Relaxed structures: Li2SnGeS4

In Li2SnGeS4, one Sn atom in 4 was replaced by Ga or Bi. All runs used one cell of 32 atoms, in which the atoms and the lattice relaxed.

Ga substituting for Sn in Li2SnGeS4 (Cm), 1 in 4, spin-polarized, relaxed in PBEsol (doubtful):
32
Lattice="0.501 0 8.9718 0 -9.0296 0 7.9229 -4.5148 -4.4504" pbc="T T T"
Li 7.888 -11.334 -4.422
Li 7.888 -6.726 -4.422
Ge 5.927 -9.03 -2.301
S 7.085 -10.968 -2.163
S 7.085 -7.091 -2.163
Ga 6.694 -4.515 -1.7
S 4.404 -9.03 -0.684
Li 4.13 -6.718 -0.059
Li 4.13 -2.312 -0.059
S 5.134 -4.515 0.165
S 0.922 -9.03 0.32
Ge 2.239 -9.03 2.125
Ge 6.245 -4.515 2.123
S 7.487 -11.73 2.311
S 3.483 -10.851 2.268
S 3.483 -7.208 2.268
S 7.487 -6.329 2.311
Sn 6.438 -9.03 2.387
Sn 2.482 -4.515 2.371
S 4.733 -4.515 3.776
S 0.885 -9.03 3.93
Li 4.357 -11.275 4.543
Li 4.357 -6.784 4.543
Li 0.266 -6.73 4.474
Li 0.266 -2.299 4.474
S 1.164 -4.515 4.686
S 5.241 -9.03 4.768
Ge 2.312 -4.515 6.628
S 3.526 -6.345 6.783
S 3.526 -2.685 6.783
Sn 2.568 -9.03 6.87
S 0.799 -4.515 8.277

Ga substituting for Sn in Li2SnGeS4 (Cm), 1 in 4, spin-polarized, relaxed in r2SCAN+rVV10:
32
Lattice="0.529 0 8.9469 0 -9.0928 0 8.0422 -4.5464 -4.42" pbc="T T T"
Li 8.006 -11.419 -4.389
Li 8.006 -6.766 -4.389
Ge 6.041 -9.093 -2.289
S 7.225 -10.972 -2.117
S 7.225 -7.214 -2.117
Ga 6.694 -4.546 -1.7
S 4.49 -9.093 -0.696
Li 4.191 -6.773 -0.019
Li 4.191 -2.32 -0.019
S 5.222 -4.546 0.189
S 0.983 -9.093 0.265
Ge 2.23 -9.093 2.108
Ge 6.342 -4.546 2.141
S 7.571 -11.828 2.331
S 3.458 -10.909 2.298
S 3.458 -7.277 2.298
S 7.571 -6.357 2.331
Sn 6.624 -9.093 2.397
Sn 2.523 -4.546 2.373
S 0.768 -9.093 3.818
S 4.801 -4.546 3.753
Li 4.458 -11.349 4.534
Li 0.293 -6.769 4.475
Li 4.458 -6.837 4.534
Li 0.293 -2.324 4.475
S 1.25 -4.546 4.691
S 5.404 -9.093 4.75
Ge 2.399 -4.546 6.62
S 3.616 -6.364 6.786
S 3.616 -2.729 6.786
Sn 2.721 -9.093 6.853
S 0.853 -4.546 8.229

Bi substituting for Sn in Li2SnGeS4 (Cm), 1 in 4, relaxed in r2SCAN:
32
Lattice="0.387 0 9.2227 0 -9.1423 0 8.0193 -4.5712 -4.6743" pbc="T T T"
Ge 6.024 -9.142 -2.497
S 7.251 -10.992 -2.386
S 7.251 -7.293 -2.386
Bi 6.277 -4.571 -2.26
S 4.578 -9.142 -0.789
Li 8.193 -11.384 -0.084
Li 8.193 -6.901 -0.084
Li 4.114 -6.849 0.008
Li 4.114 -2.293 0.008
S 1.019 -9.142 0.209
S 4.816 -4.571 0.494
Ge 2.143 -9.142 2.148
Ge 6.195 -4.571 2.23
S 7.464 -11.908 2.252
S 3.391 -10.945 2.323
S 3.391 -7.34 2.323
S 7.464 -6.377 2.252
Sn 2.575 -4.571 2.429
Sn 6.572 -9.142 2.455
S 0.56 -9.142 3.76
S 4.824 -4.571 4
Li 8.398 -11.48 4.51
Li 8.398 -6.805 4.51
Li 4.258 -11.386 4.609
Li 4.258 -6.899 4.609
S 5.252 -9.142 4.824
S 1.164 -4.571 4.908
Ge 2.311 -4.571 6.809
S 3.599 -6.368 6.956
S 3.599 -2.775 6.956
Sn 2.667 -9.142 7.093
S 0.86 -4.571 8.519

Bi substituting for Sn in Li2SnGeS4 (Cm), 1 in 4, relaxed in PBEsol:
32
Lattice="0.2766 0 9.257 0 -9.1104 0 7.5634 -4.5552 -4.7685" pbc="T T T"
S 6.891 -10.992 -2.48
Ge 5.699 -9.11 -2.541
S 6.891 -7.229 -2.48
Bi 5.714 -4.555 -2.335
S 4.357 -9.11 -0.75
Li 7.676 -11.365 -0.18
Li 7.676 -6.856 -0.18
Li 3.866 -11.382 -0.054
Li 3.866 -6.839 -0.054
S 0.813 -9.11 0.25
S 4.471 -4.555 0.424
S 7.085 -11.836 2.158
Ge 1.987 -9.11 2.161
S 7.085 -6.385 2.158
Ge 5.833 -4.555 2.186
S 3.24 -10.938 2.254
S 3.24 -7.283 2.254
Sn 6.003 -9.11 2.386
Sn 2.246 -4.555 2.372
S 0.541 -9.11 3.867
S 4.558 -4.555 4.023
Li 7.812 -11.413 4.461
Li 7.812 -6.808 4.461
Li 3.943 -6.854 4.556
Li 3.943 -2.257 4.556
S 4.762 -9.11 4.839
S 0.934 -4.555 4.944
Ge 2.113 -4.555 6.829
S 3.416 -6.36 6.9
S 3.416 -2.751 6.9
Sn 2.303 -9.11 7.092
S 0.807 -4.555 8.643

Bi substituting for Sn in Li2SnGeS4 (Cm), 1 in 4, relaxed in r2SCAN+rVV10:
32
Lattice="0.3324 0 9.2209 0 -9.1322 0 7.8114 -4.5661 -4.7121" pbc="T T T"
Ge 5.877 -9.132 -2.517
S 7.079 -10.996 -2.43
S 7.079 -7.268 -2.43
Bi 6.024 -4.566 -2.294
S 4.48 -9.132 -0.775
Li 7.962 -11.382 -0.132
Li 7.962 -6.883 -0.132
Li 4.011 -11.414 -0.018
Li 4.011 -6.85 -0.018
S 0.934 -9.132 0.219
S 4.64 -4.566 0.474
Ge 2.068 -9.132 2.149
S 7.275 -11.883 2.199
S 7.275 -6.382 2.199
Ge 6.023 -4.566 2.206
S 3.308 -10.946 2.288
S 3.308 -7.319 2.288
Sn 6.32 -9.132 2.417
Sn 2.429 -4.566 2.393
S 0.544 -9.132 3.797
S 4.694 -4.566 3.999
Li 8.133 -11.456 4.474
Li 8.133 -6.808 4.474
Li 4.113 -11.381 4.576
Li 4.113 -6.883 4.576
S 5.031 -9.132 4.816
S 1.057 -4.566 4.919
Ge 2.221 -4.566 6.805
S 3.506 -6.367 6.919
S 3.506 -2.766 6.919
Sn 2.507 -9.132 7.079
S 0.831 -4.566 8.555
